Computed properties of CdZn2SnSe2Te2 (Cmm2)

CdZn2SnSe2Te2 was modelled from CdZn3Se2Te2 (Cmm2; itself made from CdZn3Se4 by substitution) by replacing 33.3% of the Zn by Mg in an ordered pattern, then replacing Mg by Sn.

How was it computed?
r2SCAN: meta-GGA DFT (VASP), gave the structure
HSE06@PBE: hybrid DFT (GPAW), at the r2SCAN geometry
PBE: plane-wave DFT (VASP), relaxed for itself

Computing times, on virtual CPUs of a shared server
Method | k-points | One run
r2SCAN (VASP) | 4×4×4 | not given
PBE (VASP) | 4×4×4 | not given
HSE06@PBE (GPAW) | 2×2×2 | 59 s on 2 CPUs
One run is the wall time to compute the 8-atom cell from scratch, at fixed geometry with those k-points, plus any analysis of its bands, orbitals and charges, which differs between methods.

The HSE06@PBE k-mesh misses a band edge, which was reached by a step of 0.13 eV along the r2SCAN bands. Spin-orbit coupling is left out of the properties listed below, though the crystal holds Te.

Where are the atoms?
The crystal is orthorhombic, Cmm2 (No. 35), with a = 8.448 Å, b = 9.720 Å, c = 5.797 Å. Its sites are Sn 2b (0, 1/2, 0.912); Zn 4c (1/4, 1/4, 0.518); Se 4e (0, 0.218, 0.733); Cd 2a (0, 0, 0.004); Te 4d (0.266, 0, 0.291). Zn has 2 Se at 2.47 and 2 Te at 2.77 Å; Cd has 2 Se at 2.64 and 2 Te at 2.80 Å; Sn has 2 Se at 2.93 and 2 Te at 2.95 Å.

What does the calculation predict?
Band gap (eV): r2SCAN gives 0.64, HSE06@PBE gives 0.87, PBE gives 0.39
Formation energy (eV/atom): r2SCAN gives −0.469, PBE gives −0.399
Volume per atom (Å³): r2SCAN gives 29.75, PBE gives 31.07
Harmonic-mean electron mass (m_e): PBE gives 0.320
Harmonic-mean hole mass (m_e): r2SCAN gives 0.62, PBE gives 0.64

In r2SCAN the gap is indirect; the valence edge is mainly Se p, Sn s and Te p.

What is known of its stability?
At 0 K, the machine-learned potential SevenNet-0+D3(BJ) finds no imaginary vibration in a supercell of 64 atoms.